Orthorhombic ZrHf3Si4 from first principles

This crystal was derived from ZrTi3Si4 (Cmc21; itself made from TiSi by substitution) by replacing Ti by Hf.

Structure relaxed by r2SCAN in the program VASP. Relaxed separately: the machine-learned potential MACE-MPA-0.

Computing times, on virtual CPUs of a shared Intel Xeon server
Method | k-points | One run
r2SCAN (VASP) | 5×5×5 | not given
r2SCAN (GPAW) | 5×5×5 | 14 min on 8 CPUs
MACE-MPA-0 | n/a | under 1 s on 1 CPU
One run is the wall time to compute the 16-atom cell from scratch, at fixed geometry with those k-points, plus any analysis of its bands, orbitals and charges, which differs between methods.

The density of states is a broadened average over interpolated bands, and can be 20% or more from the value at the Fermi level itself.

Property | r2SCAN | MACE-MPA-0
Formation energy (eV/atom) | −0.886 | −0.860
Volume per atom (Å³) | 17.07 | 17.15
Bulk modulus (GPa) | n/a | 157
Density of states within 0.4 eV of E_F (states/eV per atom) | 0.26 | n/a

It has no band gap in r2SCAN, and the states at the Fermi level are mainly Hf d and Zr d.

At 0 K, MACE-MPA-0 finds no imaginary vibration in a supercell of 64 atoms.

Orthorhombic, Cmc21 (No. 36), with a = 7.554 Å, b = 10.488 Å, c = 6.895 Å
Si 4a (0, 0.1952, 0.956), 8b (0.251, 0.0560, 0.043), 4a (0, 0.3061, 0.458)
Hf 4a (0, 0.5621, 0.325), 8b (0.249, 0.3122, 0.176)
Zr 4a (0, 0.0622, 0.324)